Relaxed structures: Li2TaNbO6

In Li2TaNbO6, every Ta atom was replaced by Sb or Bi. Each began in the structure of Li2TaNbO6, and the atoms and the lattice relaxed within its symmetry.

Li2TaNbO6 (R-3), unstable to distortion according to a learned potential, relaxed in PBE (SIESTA):
{"group": "R-3", "cell": {"a": 5.235, "c": 13.815}, "sites": [["Li", "6c", 0, 0, 0.2224], ["Nb", "3b", 0, 0, 0.5], ["O", "18f", 0.0056, 0.6206, 0.7523], ["Ta", "3a", 0, 0, 0]]}

Li2SbNbO6 (R-3), relaxed in PBE (SIESTA):
{"group": "R-3", "cell": {"a": 5.237, "c": 13.948}, "sites": [["Li", "6c", 0, 0, 0.2207], ["Nb", "3b", 0, 0, 0.5], ["O", "18f", 0.0035, 0.6273, 0.754], ["Sb", "3a", 0, 0, 0]]}

Li2BiNbO6 (R-3), relaxed in PBE (SIESTA):
{"group": "R-3", "cell": {"a": 5.307, "c": 14.696}, "sites": [["Bi", "3a", 0, 0, 0], ["Li", "6c", 0, 0, 0.2114], ["Nb", "3b", 0, 0, 0.5], ["O", "18f", 0.0052, 0.6383, 0.2412]]}

Li2BiNbO6 (R-3), held on the lattice of Li2TaNbO6, relaxed in PBE (SIESTA):
{"group": "R-3", "cell": {"a": 5.234, "c": 13.817}, "sites": [["Bi", "3a", 0, 0, 0], ["Li", "6c", 0, 0, 0.22], ["Nb", "3b", 0, 0, 0.5], ["O", "18f", 0.0085, 0.6499, 0.2441]]}
